Relaxed structures: PbTe

The amount of Sb in PbTe was varied, by putting it in place of one Pb atom in cells of 32, 16 and 8 atoms. In each cell the atoms and the lattice relaxed.

Sb substituting for Pb in PbTe (Fm-3m), 6.25% Sb, relaxed in PBEsol (Quantum ESPRESSO):
{"group": "R3m", "cell": {"a": 18.169, "c": 11.131}, "sites": [["Pb", "9b", 0.0834, 0.1668, 0.6658], ["Pb", "9b", 0.1667, 0.3335, 0.3332], ["Pb", "9b", 0.167, 0.0835, 0.3333], ["Pb", "18c", 0.0001, 0.2504, 0.9995], ["Sb", "3a", 0, 0, 0.9999], ["Te", "3a", 0, 0, 0.4992], ["Te", "9b", 0, 0.5, 0.4992], ["Te", "9b", 0.081, 0.162, 0.1613], ["Te", "9b", 0.1622, 0.0811, 0.8372], ["Te", "18c", 0, 0.25, 0.4993]]}

Sb substituting for Pb in PbTe (Fm-3m), 12.5% Sb, spin-polarized, relaxed in PBEsol (Quantum ESPRESSO):
{"group": "Fm-3m", "cell": {"a": 12.829}, "sites": [["Pb", "4b", 0, 0, 0.5], ["Pb", "24d", 0, 0.25, 0.25], ["Sb", "4a", 0, 0, 0], ["Te", "8c", 0.25, 0.25, 0.25], ["Te", "24e", 0, 0, 0.2447]]}

Sb substituting for Pb in PbTe (Fm-3m), 25% Sb, spin-polarized, relaxed in PBEsol (Quantum ESPRESSO):
{"group": "Pm-3m", "cell": {"a": 6.385}, "sites": [["Pb", "3c", 0, 0.5, 0.5], ["Sb", "1a", 0, 0, 0], ["Te", "1b", 0.5, 0.5, 0.5], ["Te", "3d", 0, 0, 0.5]]}
